Relaxed structures: Hf5Si3

In Hf5Si3, one Hf atom in 30 (15-fold site) was replaced by Pd or Ba. All runs used one cell of 48 atoms, in which the atoms and the lattice relaxed.

Pd substituting for Hf (15-fold site) in Hf5Si3 (P-31m), 1 in 30, relaxed in r2SCAN:
48
Lattice="7.8711 0 5.4996 -3.9418 6.7334 5.5085 -3.9418 -6.7334 5.5085" pbc="T T T"
Hf -0.98 -1.629 1.387
Hf -0.98 1.629 1.387
Pd 1.966 0 1.648
Si -1.551 -2.646 4.123
Hf 0.956 -1.661 4.146
Hf 5.866 0 4.119
Hf 0.956 1.661 4.146
Si -1.551 2.646 4.123
Hf -2.019 0 4.157
Si 3.095 0 4.224
Si -2.389 -4.209 6.843
Si -2.389 4.209 6.843
Si 1.518 -2.661 6.858
Hf -1.017 -1.736 6.886
Si -3.094 0 6.919
Hf 1.951 0 6.92
Si 4.744 0 6.857
Hf -1.017 1.736 6.886
Si 1.518 2.661 6.858
Hf -3.899 -2.325 8.237
Hf -3.899 2.325 8.237
Hf -0.028 -4.537 8.263
Hf 3.922 -2.252 8.258
Hf 3.922 2.252 8.258
Hf -0.028 4.537 8.263
Si -4.749 0 9.405
Si 2.39 -4.118 9.619
Hf 0.978 -1.706 9.623
Hf -1.975 0 9.636
Si 3.06 0 9.625
Hf 0.978 1.706 9.623
Si 2.39 4.118 9.619
Si -1.548 -2.646 9.668
Si -1.548 2.646 9.668
Hf 0 -4.469 11.018
Hf 3.934 -2.284 10.997
Hf -3.965 -2.135 10.989
Hf -3.965 2.135 10.989
Hf 3.934 2.284 10.997
Hf 0 4.469 11.018
Hf 2.004 0 12.307
Si 1.552 -2.648 12.402
Hf -0.978 -1.691 12.385
Si -3.026 0 12.424
Hf -0.978 1.691 12.385
Si 1.552 2.648 12.402
Hf 0.977 -1.639 15.126
Hf 0.977 1.639 15.126

Pd substituting for Hf (15-fold site) in Hf5Si3 (P-31m), 1 in 30, relaxed in PBEsol:
48
Lattice="7.8271 0 5.4573 -3.918 6.697 5.4636 -3.918 -6.697 5.4636" pbc="T T T"
Hf -0.969 -1.613 1.376
Hf -0.969 1.613 1.376
Pd 1.998 0 1.507
Si -1.546 -2.636 4.093
Hf 0.948 -1.641 4.106
Hf -2.002 0 4.128
Hf 5.838 0 4.084
Hf 0.948 1.641 4.106
Si -1.546 2.636 4.093
Si 3.083 0 4.193
Hf -3.914 -2.272 5.457
Hf -3.914 2.272 5.457
Si -2.371 -4.179 6.796
Si 1.514 -2.65 6.807
Hf -1.006 -1.72 6.833
Si 4.711 0 6.803
Hf -1.006 1.72 6.833
Si 1.514 2.65 6.807
Si -2.371 4.179 6.796
Si -3.083 0 6.867
Hf 1.934 0 6.874
Hf -0.023 -4.513 8.198
Hf -3.88 -2.31 8.175
Hf 3.9 -2.238 8.196
Hf 3.9 2.238 8.196
Hf -3.88 2.31 8.175
Hf -0.023 4.513 8.198
Si -4.712 0 9.355
Si 2.374 -4.09 9.545
Si 2.374 4.09 9.545
Si -1.54 -2.639 9.586
Hf 0.972 -1.692 9.55
Hf -1.957 0 9.559
Si 3.049 0 9.556
Hf 0.972 1.692 9.55
Si -1.54 2.639 9.586
Hf 0.002 -4.444 10.931
Hf -3.935 -2.139 10.902
Hf -3.935 2.139 10.902
Hf 0.002 4.444 10.931
Hf 1.984 0 12.216
Si 1.546 -2.64 12.307
Hf -0.97 -1.676 12.285
Si -3.025 0 12.314
Hf -0.97 1.676 12.285
Si 1.546 2.64 12.307
Hf 0.97 -1.626 15.012
Hf 0.97 1.626 15.012

Pd substituting for Hf (15-fold site) in Hf5Si3 (P-31m), 1 in 30, relaxed in HSE06:
48
Lattice="7.8796 0 5.5147 -3.9451 6.7422 5.5222 -3.9451 -6.7422 5.5222" pbc="T T T"
Hf -0.98 -1.632 1.392
Hf -0.98 1.632 1.392
Pd 1.975 0 1.575
Si -1.554 -2.651 4.136
Hf 5.872 0 4.128
Si -1.554 2.651 4.136
Hf 0.958 -1.661 4.153
Hf -2.021 0 4.167
Si 3.101 0 4.249
Hf 0.958 1.661 4.153
Si -2.389 -4.206 6.865
Si 1.522 -2.664 6.88
Hf -1.018 -1.739 6.903
Si -3.098 0 6.935
Hf 1.957 0 6.946
Si 4.747 0 6.873
Hf -1.018 1.739 6.903
Si 1.522 2.664 6.88
Si -2.389 4.206 6.865
Hf -0.027 -4.55 8.285
Hf -3.905 -2.326 8.26
Hf 3.927 -2.255 8.282
Hf -3.905 2.326 8.26
Hf 3.927 2.255 8.282
Hf -0.027 4.55 8.285
Si -4.751 0 9.443
Si 2.392 -4.122 9.642
Si 2.392 4.122 9.642
Si -1.548 -2.65 9.691
Hf 0.981 -1.711 9.65
Hf -1.975 0 9.66
Si 3.065 0 9.652
Hf 0.981 1.711 9.65
Si -1.548 2.65 9.691
Hf 0.003 -4.472 11.049
Hf 3.939 -2.288 11.028
Hf -3.964 -2.143 11.019
Hf -3.964 2.143 11.019
Hf 3.939 2.288 11.028
Hf 0.003 4.472 11.049
Hf 2.007 0 12.346
Si 1.554 -2.652 12.436
Hf -0.98 -1.695 12.417
Hf -0.98 1.695 12.417
Si 1.554 2.652 12.436
Si -3.03 0 12.451
Hf 0.98 -1.644 15.168
Hf 0.98 1.644 15.168

Ba substituting for Hf (15-fold site) in Hf5Si3 (P-31m), 1 in 30, relaxed in r2SCAN:
48
Lattice="7.8618 0 5.5407 -3.9274 6.8798 5.5357 -3.9274 -6.8798 5.5357" pbc="T T T"
Ba 1.63 0 1.411
Hf -1.932 0 4.128
Si -1.53 -2.683 4.195
Si -1.53 2.683 4.195
Hf 1.004 -1.767 4.286
Si 3.088 0 4.307
Hf 1.004 1.767 4.286
Si -2.342 -3.983 6.863
Hf -0.956 -1.663 6.923
Si -3.077 0 6.938
Si 4.822 0 6.917
Hf -0.956 1.663 6.923
Si -2.342 3.983 6.863
Si 1.543 -2.687 6.961
Hf 2.018 0 6.963
Si 1.543 2.687 6.961
Hf -0.001 -4.58 8.326
Hf -3.927 -2.299 8.301
Hf 3.964 -2.292 8.3
Hf -3.927 2.299 8.301
Hf 3.964 2.292 8.3
Hf -0.001 4.58 8.326
Si -4.798 0 9.548
Si 2.397 -4.183 9.673
Si -1.526 -2.667 9.684
Hf 1.006 -1.732 9.686
Hf -1.991 0 9.71
Si 3.095 0 9.655
Hf 1.006 1.732 9.686
Si -1.526 2.667 9.684
Si 2.397 4.183 9.673
Hf 0.019 -4.567 11.085
Hf -3.904 -2.292 11.071
Hf 3.915 -2.245 11.058
Hf 3.915 2.245 11.058
Hf -3.904 2.292 11.071
Hf 0.019 4.567 11.085
Hf 2.88 -5.022 12.449
Si 1.528 -2.652 12.432
Hf 1.981 0 12.407
Si 1.528 2.652 12.432
Hf 2.88 5.022 12.449
Hf -0.984 -1.737 12.463
Si -3.017 0 12.479
Hf -0.984 1.737 12.463
Hf 0.991 -1.772 15.12
Hf 0.991 1.772 15.12
Hf -1.927 0 15.239

Ba substituting for Hf (15-fold site) in Hf5Si3 (P-31m), 1 in 30, relaxed in PBEsol:
48
Lattice="7.8178 0 5.4937 -3.9062 6.839 5.4898 -3.9062 -6.839 5.4898" pbc="T T T"
Ba 1.634 0 1.396
Hf -1.919 0 4.098
Si -1.525 -2.672 4.159
Hf 0.994 -1.75 4.236
Hf 0.994 1.75 4.236
Si -1.525 2.672 4.159
Si 3.081 0 4.263
Si -2.328 -3.96 6.816
Si -2.328 3.96 6.816
Si 1.535 -2.677 6.899
Hf -0.948 -1.646 6.864
Si -3.069 0 6.88
Hf 1.996 0 6.902
Si 4.786 0 6.857
Hf -0.948 1.646 6.864
Si 1.535 2.677 6.899
Hf -3.909 -2.286 8.234
Hf 3.94 -2.279 8.231
Hf -3.909 2.286 8.234
Hf 3.94 2.279 8.231
Hf -0.003 -4.556 8.255
Hf -0.003 4.556 8.255
Si -4.76 0 9.477
Si 2.381 -4.154 9.594
Si -1.52 -2.658 9.599
Hf 0.996 -1.717 9.605
Hf -1.973 0 9.632
Si 3.083 0 9.577
Hf 0.996 1.717 9.605
Si -1.52 2.658 9.599
Si 2.381 4.154 9.594
Hf 0.017 -4.539 10.992
Hf -3.886 -2.276 10.979
Hf 3.894 -2.236 10.966
Hf 3.894 2.236 10.966
Hf -3.886 2.276 10.979
Hf 0.017 4.539 10.992
Hf 2.874 -5.007 12.349
Si 1.521 -2.643 12.33
Hf 1.961 0 12.305
Si 1.521 2.643 12.33
Hf 2.874 5.007 12.349
Hf -0.978 -1.722 12.357
Si -3.012 0 12.375
Hf -0.978 1.722 12.357
Hf 0.98 -1.752 15.002
Hf 0.98 1.752 15.002
Hf -1.916 0 15.106

Ba substituting for Hf (15-fold site) in Hf5Si3 (P-31m), 1 in 30, relaxed in HSE06:
48
Lattice="7.8737 0 5.5494 -3.9361 6.8874 5.5483 -3.9361 -6.8874 5.5483" pbc="T T T"
Ba 1.674 0 1.403
Hf -1.942 0 4.136
Si -1.536 -2.688 4.198
Si -1.536 2.688 4.198
Hf 1.004 -1.773 4.281
Si 3.088 0 4.302
Hf 1.004 1.773 4.281
Si -2.353 -3.996 6.892
Hf -0.963 -1.672 6.938
Si -3.081 0 6.948
Si 4.822 0 6.934
Hf -0.963 1.672 6.938
Si -2.353 3.996 6.892
Si 1.542 -2.69 6.969
Hf 2.02 0 6.971
Si 1.542 2.69 6.969
Hf 0.001 -4.58 8.343
Hf -3.938 -2.296 8.32
Hf 3.964 -2.295 8.316
Hf -3.938 2.296 8.32
Hf 3.964 2.295 8.316
Hf 0.001 4.58 8.343
Si -4.809 0 9.577
Si 2.397 -4.187 9.697
Si -1.533 -2.671 9.706
Hf 1.006 -1.736 9.705
Hf -2.001 0 9.732
Si 3.099 0 9.674
Hf 1.006 1.736 9.705
Si -1.533 2.671 9.706
Si 2.397 4.187 9.697
Hf 0.013 -4.575 11.108
Hf -3.916 -2.298 11.096
Hf 3.92 -2.25 11.081
Hf -3.916 2.298 11.096
Hf 3.92 2.25 11.081
Hf 0.013 4.575 11.108
Hf 1.985 0 12.433
Hf 2.881 -5.036 12.478
Si 1.529 -2.659 12.456
Hf -0.989 -1.737 12.491
Si -3.029 0 12.507
Hf -0.989 1.737 12.491
Si 1.529 2.659 12.456
Hf 2.881 5.036 12.478
Hf 0.987 -1.773 15.153
Hf 0.987 1.773 15.153
Hf -1.942 0 15.274
